Relaxed structures: LiO

Biaxial strain was applied to LiO in the (0001) plane. Positive strain is tensile. The atoms and the rest of the lattice relaxed, so that the only stress is the imposed one.

LiO (P63/mmc), relaxed in r2SCAN (GPAW):
{"group": "P6_3/mmc", "cell": {"a": 3.148, "c": 7.642}, "sites": [["Li", "2a", 0, 0, 0], ["Li", "2c", "1/3", "2/3", 0.25], ["O", "4f", "1/3", "2/3", 0.6497]]}

LiO (P63/mmc), -1.5% biaxial strain in the (0001) plane, relaxed in PBEsol (VASP):
{"group": "P6_3/mmc", "cell": {"a": 3.079, "c": 7.578}, "sites": [["Li", "2a", 0, 0, 0], ["Li", "2c", "1/3", "2/3", 0.25], ["O", "4f", "1/3", "2/3", 0.649]]}

LiO (P63/mmc), -1.5% biaxial strain in the (0001) plane, relaxed in r2SCAN (GPAW):
{"group": "P6_3/mmc", "cell": {"a": 3.102, "c": 7.661}, "sites": [["Li", "2a", 0, 0, 0], ["Li", "2c", "1/3", "2/3", 0.25], ["O", "4f", "1/3", "2/3", 0.6499]]}

LiO (P63/mmc), -0.75% biaxial strain in the (0001) plane, relaxed in PBEsol (VASP):
{"group": "P6_3/mmc", "cell": {"a": 3.102, "c": 7.568}, "sites": [["Li", "2a", 0, 0, 0], ["Li", "2c", "1/3", "2/3", 0.25], ["O", "4f", "1/3", "2/3", 0.6488]]}

LiO (P63/mmc), -0.75% biaxial strain in the (0001) plane, relaxed in r2SCAN (GPAW):
{"group": "P6_3/mmc", "cell": {"a": 3.125, "c": 7.651}, "sites": [["Li", "2a", 0, 0, 0], ["Li", "2c", "1/3", "2/3", 0.25], ["O", "4f", "1/3", "2/3", 0.6498]]}

LiO (P63/mmc), +0.75% biaxial strain in the (0001) plane, relaxed in PBEsol (VASP):
{"group": "P6_3/mmc", "cell": {"a": 3.149, "c": 7.549}, "sites": [["Li", "2a", 0, 0, 0], ["Li", "2c", "1/3", "2/3", 0.25], ["O", "4f", "1/3", "2/3", 0.6486]]}

LiO (P63/mmc), +0.75% biaxial strain in the (0001) plane, relaxed in r2SCAN (GPAW):
{"group": "P6_3/mmc", "cell": {"a": 3.172, "c": 7.632}, "sites": [["Li", "2a", 0, 0, 0], ["Li", "2c", "1/3", "2/3", 0.25], ["O", "4f", "1/3", "2/3", 0.6496]]}

LiO (P63/mmc), +1.5% biaxial strain in the (0001) plane, relaxed in PBEsol (VASP):
{"group": "P6_3/mmc", "cell": {"a": 3.172, "c": 7.54}, "sites": [["Li", "2a", 0, 0, 0], ["Li", "2c", "1/3", "2/3", 0.25], ["O", "4f", "1/3", "2/3", 0.6484]]}

LiO (P63/mmc), +1.5% biaxial strain in the (0001) plane, relaxed in r2SCAN (GPAW):
{"group": "P6_3/mmc", "cell": {"a": 3.196, "c": 7.623}, "sites": [["Li", "2a", 0, 0, 0], ["Li", "2c", "1/3", "2/3", 0.25], ["O", "4f", "1/3", "2/3", 0.6495]]}

LiO (P63/mmc), +1.5% biaxial strain in the (0001) plane, other dimensions held, relaxed in PBEsol (VASP):
{"group": "P6_3/mmc", "cell": {"a": 3.172, "c": 7.557}, "sites": [["Li", "2a", 0, 0, 0], ["Li", "2c", "1/3", "2/3", 0.25], ["O", "4f", "1/3", "2/3", 0.6486]]}

LiO (P63/mmc), +1.5% biaxial strain in the (0001) plane, other dimensions held, relaxed in r2SCAN (GPAW):
{"group": "P6_3/mmc", "cell": {"a": 3.196, "c": 7.641}, "sites": [["Li", "2a", 0, 0, 0], ["Li", "2c", "1/3", "2/3", 0.25], ["O", "4f", "1/3", "2/3", 0.6496]]}
